Computed properties of Mo3Fe3Al2C2 (P-4m2)

The starting structure is that of Mn3GaC (Pm-3m), with Ga replaced by Al and Mn replaced by equal parts of Mo and Fe in one ordered arrangement.

How was it computed?
Structure relaxed by PBE in our DFT code. Relaxed separately: the machine-learned potential MACE-MPA-0.

Computing times, on virtual CPUs of a shared Intel Xeon (Granite Rapids) server
Method | k-points | One run
PBE (our DFT code) | 8×8×4 | 58 s on 4 CPUs
r2SCAN (VASP) | 8×8×4 | not given
MACE-MPA-0 | n/a | under 1 s on 1 CPU
One run is the wall time to compute the 10-atom cell from scratch, at fixed geometry with those k-points, plus any analysis of its bands, orbitals and charges, which differs between methods.

The density of states is a broadened average over interpolated bands, and can be 20% or more from the value at the Fermi level itself. The formation energy's elemental references include diamond-cubic C. Bulk Mo3Fe3Al2C2 was computed with parallel spins. At its relaxed geometry under PBE, the lower of two antiparallel starts ends within 15 meV per magnetic atom, so the true order is left open. The k-mesh alone can make changes of about 3% in the density of states, so its trend here is hardly resolved.

Where are the atoms?
The crystal is tetragonal (P-4m2). Its primitive cell in extended XYZ format, in Å:
10
Lattice="0 -4.0016 0 4.0016 0 0 0 0 7.9143" pbc="T T T"
C 2.001 -2.001 2.071
C 2.001 -2.001 5.843
Al 0 0 0
Al 0 0 3.957
Fe 0 -2.001 2.132
Fe 2.001 -2.001 3.957
Fe 2.001 0 5.782
Mo 2.001 -2.001 0
Mo 2.001 0 2.039
Mo 0 -2.001 5.875

What does the calculation predict?
Property | Method and value
Formation energy (eV/atom) | PBE gives −0.044, MACE-MPA-0 gives −0.014
Bulk modulus (GPa) | PBE gives 208, MACE-MPA-0 gives 227
Density of states within 0.4 eV of E_F (states/eV per atom) | PBE gives 0.83
Shear modulus (GPa) | PBE gives 95, MACE-MPA-0 gives 91

LDA in the program GPAW has no result, as it didn't converge within the allowed steps. Local-orbital LDA in the program CP2K has no result, as it didn't converge within the allowed steps.

What is known of its stability?
At 0 K, PBE finds no imaginary vibration at the zone centre, though MACE-MPA-0 finds it unstable, with imaginary vibration in a supercell of 40 atoms (down to 80i cm⁻¹).